Relaxed structures: Ru4Ge3Si

One point defect at a time was put into Ru4Ge3Si: Si vacancy; Ru vacancy (next to 6 Ge, 6 Ru and 1 Si). The perfect cell has 32 atoms. Its lattice was held, and the atoms relaxed.

A neutral Si vacancy in Ru4Ge3Si (R3), 32-atom cell, relaxed in PBEsol (Quantum ESPRESSO):
{"group": "R3", "cell": {"a": 13.626, "c": 8.238}, "sites": [["Ge", "9b", 0.0248, 0.138, 0.6342], ["Ge", "9b", 0.0249, 0.636, 0.6357], ["Ge", "9b", 0.0297, 0.2146, 0.9759], ["Ge", "9b", 0.1879, 0.0511, 0.295], ["Ru", "3a", 0, 0, 0.3916], ["Ru", "9b", 0.0408, 0.3365, 0.2111], ["Ru", "9b", 0.0472, 0.8377, 0.211], ["Ru", "9b", 0.126, 0.1176, 0.8713], ["Ru", "9b", 0.1623, 0.7085, 0.2096], ["Ru", "9b", 0.1657, 0.8323, 0.7097], ["Si", "9b", 0.1648, 0.3341, 0.4207]]}

A neutral Ru vacancy (next to 6 Ge, 6 Ru and 1 Si) in Ru4Ge3Si (R3), 32-atom cell, relaxed in PBEsol (Quantum ESPRESSO):
{"group": "R3", "cell": {"a": 13.626, "c": 8.238}, "sites": [["Ge", "9b", 0.0204, 0.634, 0.6371], ["Ge", "9b", 0.0252, 0.1373, 0.6348], ["Ge", "9b", 0.0293, 0.2213, 0.9679], ["Ge", "9b", 0.1784, 0.0447, 0.3059], ["Ru", "9b", 0.0428, 0.3338, 0.2118], ["Ru", "9b", 0.0445, 0.8436, 0.203], ["Ru", "9b", 0.1255, 0.1218, 0.8751], ["Ru", "9b", 0.1634, 0.7081, 0.2113], ["Ru", "9b", 0.1658, 0.8316, 0.7089], ["Si", "3a", 0, 0, 0.0981], ["Si", "9b", 0.0028, 0.5029, 0.0856]]}
